Relaxed structures: Zr3S2Se4

In a sheet of Zr3S2Se4, one Se atom in 12 (site 1 of 2) was replaced by Sb or Bi. All runs used one cell of 27 atoms, in which the atoms and the in-plane lattice relaxed.

A sheet of Zr3S2Se4, relaxed in r2SCAN+D3(BJ)-ATM (our DFT code):
27
Lattice="8.5225 7.3855 0 -10.6558 3.6921 0 0 0 16.2268" pbc="T T F"
Se -2.473 1.438 6.508
Se -6.053 2.664 6.547
Se -3.184 5.131 6.508
Se -6.764 6.356 6.547
Se 3.181 6.357 6.547
Se -3.895 8.824 6.508
S -9.59 3.897 6.724
S 0.355 3.898 6.724
S -0.356 7.59 6.724
Zr -0.356 1.846 8.113
Zr -3.88 3.082 8.114
Zr -7.487 4.302 8.113
Zr 2.458 4.303 8.113
Zr -1.067 5.539 8.113
Zr -4.591 6.775 8.114
Zr 5.353 6.775 8.114
Zr 1.747 7.995 8.113
Zr -1.778 9.231 8.113
S -1.777 3.487 9.503
S -2.488 7.18 9.503
S 7.456 7.18 9.503
Se 1.762 2.254 9.718
Se -5.314 4.721 9.679
Se 4.63 4.721 9.679
Se 1.051 5.947 9.718
Se 3.919 8.414 9.679
Se 0.34 9.639 9.718

A sheet of Zr3S2Se4, relaxed in vdW-DF-cx (SIESTA):
27
Lattice="8.4438 7.3207 0 -10.5587 3.6612 0 0 0 16.2268" pbc="T T F"
Se -2.447 1.427 6.481
Se -6.001 2.641 6.523
Se -3.152 5.088 6.481
Se -6.706 6.301 6.523
Se 3.147 6.301 6.523
Se -3.857 8.748 6.481
S -9.502 3.865 6.703
S 0.352 3.864 6.703
S -0.353 7.525 6.703
Zr -0.352 1.83 8.113
Zr -3.844 3.056 8.112
Zr -7.42 4.266 8.115
Zr 2.434 4.265 8.115
Zr -1.057 5.491 8.113
Zr -4.549 6.717 8.112
Zr 5.305 6.716 8.112
Zr 1.729 7.926 8.115
Zr -1.762 9.152 8.113
S -1.762 3.457 9.524
S -2.467 7.118 9.524
S 7.387 7.117 9.524
Se 1.742 2.234 9.746
Se -5.262 4.681 9.704
Se 4.592 4.681 9.704
Se 1.037 5.894 9.746
Se 3.887 8.341 9.704
Se 0.332 9.555 9.746

Sb substituting for Se (site 1 of 2) in a sheet of Zr3S2Se4, 1 in 12, relaxed in r2SCAN (our DFT code):
27
Lattice="8.5396 7.3914 0 -10.6739 3.6913 0 0 0 16.2268" pbc="T T F"
Se -2.463 1.417 6.511
Se -6.054 2.649 6.509
Se -3.18 5.135 6.482
Se -6.772 6.375 6.509
Se 3.208 6.365 6.539
Se -3.895 8.852 6.511
S -9.64 3.89 6.706
S 0.352 3.894 6.715
S -0.362 7.598 6.715
Zr -7.514 4.3 8.015
Zr -0.353 1.854 8.128
Zr -3.882 3.08 8.059
Zr 2.458 4.31 8.096
Zr -1.067 5.541 8.117
Zr -4.595 6.782 8.059
Zr 5.361 6.779 8.144
Zr 1.749 7.994 8.096
Zr -1.773 9.23 8.128
S -1.784 3.504 9.503
S -2.489 7.167 9.503
S 7.477 7.187 9.514
Se 1.796 2.255 9.704
Se 4.622 4.702 9.683
Se 1.059 5.951 9.708
Se 3.903 8.433 9.683
Se 0.371 9.656 9.704
Sb -5.348 4.717 10.02

Sb substituting for Se (site 1 of 2) in a sheet of Zr3S2Se4, 1 in 12, relaxed in PBEsol (GPAW):
27
Lattice="8.3688 7.2441 0 -10.4606 3.6179 0 0 0 16.2268" pbc="T T F"
Se -2.414 1.382 6.509
Se -5.922 2.587 6.476
Se -3.113 5.033 6.463
Se 3.161 6.241 6.521
Se -6.63 6.261 6.476
Se -3.82 8.682 6.509
S -9.465 3.81 6.688
S 0.338 3.81 6.699
S -0.363 7.45 6.699
Zr -7.368 4.214 7.98
Zr -0.344 1.82 8.143
Zr -3.802 3.016 8.059
Zr 2.409 4.225 8.087
Zr -1.046 5.431 8.116
Zr -4.502 6.65 8.059
Zr 1.714 7.833 8.087
Zr -1.735 9.044 8.143
Zr 5.249 6.643 8.17
S -1.754 3.442 9.529
S -2.442 7.015 9.529
S 7.333 7.045 9.548
Se 1.785 2.205 9.715
Se 4.519 4.591 9.71
Se 1.044 5.834 9.72
Se 3.809 8.277 9.71
Se 0.385 9.477 9.715
Sb -5.264 4.619 10.004

Sb substituting for Se (site 1 of 2) in a sheet of Zr3S2Se4, 1 in 12, relaxed in r2SCAN+D3(BJ)-ATM (our DFT code):
27
Lattice="8.505 7.3617 0 -10.6307 3.6766 0 0 0 16.2268" pbc="T T F"
Se -2.453 1.412 6.508
Se -6.03 2.637 6.503
Se -3.166 5.114 6.478
Se 3.195 6.339 6.535
Se -6.745 6.35 6.503
Se -3.879 8.816 6.508
S -9.602 3.875 6.701
S 0.35 3.878 6.711
S -0.361 7.568 6.711
Zr -7.483 4.283 8.014
Zr -0.351 1.847 8.129
Zr -3.866 3.067 8.058
Zr 2.449 4.293 8.097
Zr -1.062 5.519 8.117
Zr -4.576 6.755 8.058
Zr 5.338 6.752 8.144
Zr 1.742 7.962 8.097
Zr -1.766 9.193 8.129
S -1.777 3.49 9.509
S -2.48 7.138 9.509
S 7.446 7.158 9.52
Se 1.79 2.246 9.708
Se 4.604 4.683 9.688
Se 1.055 5.927 9.713
Se 3.888 8.4 9.688
Se 0.37 9.618 9.708
Sb -5.328 4.698 10.02

Sb substituting for Se (site 1 of 2) in a sheet of Zr3S2Se4, 1 in 12, relaxed in vdW-DF-cx (SIESTA):
27
Lattice="8.4199 7.2934 0 -10.5264 3.6447 0 0 0 16.2268" pbc="T T F"
Se -3.128 5.069 6.441
Se -2.425 1.404 6.475
Se -5.981 2.612 6.48
Se -6.69 6.292 6.48
Se 3.154 6.279 6.507
Se -3.837 8.734 6.475
S -9.5 3.842 6.687
S 0.348 3.841 6.69
S -0.357 7.501 6.69
Zr -7.408 4.245 8.031
Zr -0.35 1.831 8.129
Zr -3.829 3.042 8.051
Zr 2.422 4.253 8.104
Zr -1.054 5.469 8.113
Zr -4.532 6.691 8.051
Zr 5.285 6.69 8.132
Zr 1.722 7.889 8.104
Zr -1.751 9.108 8.129
S -1.765 3.461 9.53
S -2.46 7.069 9.53
S 7.368 7.091 9.538
Se 1.766 2.228 9.745
Se 4.564 4.644 9.713
Se 1.038 5.872 9.743
Se 3.856 8.321 9.713
Se 0.36 9.525 9.745
Sb -5.254 4.66 10.036

Bi substituting for Se (site 1 of 2) in a sheet of Zr3S2Se4, 1 in 12, relaxed in r2SCAN (our DFT code):
27
Lattice="8.5452 7.3942 0 -10.6801 3.6918 0 0 0 16.2268" pbc="T T F"
Se -2.45 1.404 6.514
Se -6.061 2.649 6.498
Se -3.177 5.137 6.467
Se -6.779 6.376 6.498
Se 3.214 6.367 6.543
Se -3.889 8.872 6.514
S -9.663 3.888 6.711
S 0.353 3.891 6.72
S -0.362 7.604 6.72
Zr -3.874 3.068 8.011
Zr -7.539 4.297 7.978
Zr -4.593 6.798 8.011
Zr -0.355 1.858 8.145
Zr 2.459 4.314 8.097
Zr -1.063 5.544 8.117
Zr 1.75 7.994 8.097
Zr -1.775 9.229 8.145
Zr 5.362 6.781 8.157
S -1.8 3.513 9.498
S -2.501 7.156 9.498
S 7.48 7.189 9.528
Se 1.812 2.253 9.701
Se 4.629 4.686 9.678
Se 1.061 5.953 9.709
Se 3.903 8.454 9.678
Se 0.384 9.668 9.701
Bi -5.348 4.719 10.126

Bi substituting for Se (site 1 of 2) in a sheet of Zr3S2Se4, 1 in 12, relaxed in PBEsol (GPAW):
27
Lattice="8.3779 7.2387 0 -10.4671 3.6096 0 0 0 16.2268" pbc="T T F"
Se -3.104 5.027 6.441
Se -2.397 1.357 6.515
Se -5.929 2.579 6.457
Se 3.18 6.238 6.529
Se -6.637 6.252 6.457
Se -3.811 8.698 6.515
S -9.501 3.796 6.69
S 0.34 3.8 6.704
S -0.362 7.446 6.704
Zr -7.407 4.199 7.923
Zr -3.792 3 7.998
Zr -4.495 6.654 7.998
Zr 2.411 4.224 8.086
Zr -1.034 5.426 8.12
Zr 1.718 7.822 8.086
Zr -0.351 1.824 8.168
Zr 5.252 6.637 8.199
Zr -1.737 9.025 8.168
S -1.774 3.447 9.524
S -2.456 6.988 9.524
S 7.341 7.039 9.572
Se 1.813 2.193 9.71
Se 4.53 4.552 9.709
Se 1.05 5.828 9.725
Se 3.808 8.304 9.709
Se 0.409 9.485 9.71
Bi -5.268 4.611 10.115

Bi substituting for Se (site 1 of 2) in a sheet of Zr3S2Se4, 1 in 12, relaxed in r2SCAN+D3(BJ)-ATM (our DFT code):
27
Lattice="8.5097 7.3638 0 -10.6359 3.6767 0 0 0 16.2268" pbc="T T F"
Se -2.44 1.399 6.51
Se -6.037 2.637 6.492
Se -3.162 5.116 6.462
Se 3.201 6.341 6.54
Se -6.752 6.35 6.492
Se -3.872 8.836 6.51
S -9.624 3.872 6.706
S 0.351 3.875 6.716
S -0.361 7.573 6.716
Zr -3.859 3.056 8.01
Zr -7.507 4.279 7.978
Zr -4.574 6.77 8.01
Zr -0.354 1.85 8.145
Zr 2.449 4.296 8.098
Zr -1.058 5.521 8.118
Zr 1.743 7.961 8.098
Zr -1.768 9.191 8.145
Zr 5.339 6.753 8.157
S -1.793 3.498 9.504
S -2.492 7.126 9.504
S 7.449 7.16 9.534
Se 1.806 2.243 9.705
Se 4.611 4.666 9.683
Se 1.057 5.928 9.714
Se 3.888 8.421 9.683
Se 0.383 9.629 9.705
Bi -5.326 4.699 10.126

Bi substituting for Se (site 1 of 2) in a sheet of Zr3S2Se4, 1 in 12, relaxed in vdW-DF-cx (SIESTA):
27
Lattice="8.4247 7.2953 0 -10.5315 3.6447 0 0 0 16.2268" pbc="T T F"
Se -3.122 5.072 6.423
Se -2.411 1.388 6.477
Se -5.989 2.61 6.468
Se -6.699 6.292 6.468
Se 3.162 6.282 6.513
Se -3.83 8.756 6.477
S -9.526 3.838 6.693
S 0.348 3.838 6.696
S -0.358 7.506 6.696
Zr -3.822 3.031 7.995
Zr -7.439 4.24 7.99
Zr -4.53 6.706 7.995
Zr -0.355 1.836 8.149
Zr 2.422 4.257 8.105
Zr -1.048 5.471 8.117
Zr 1.723 7.887 8.105
Zr -1.754 9.104 8.149
Zr 5.285 6.691 8.152
S -1.784 3.471 9.525
S -2.474 7.055 9.525
S 7.371 7.092 9.554
Se 1.785 2.223 9.743
Se 4.572 4.622 9.708
Se 1.042 5.873 9.746
Se 3.854 8.347 9.708
Se 0.376 9.539 9.743
Bi -5.244 4.663 10.143
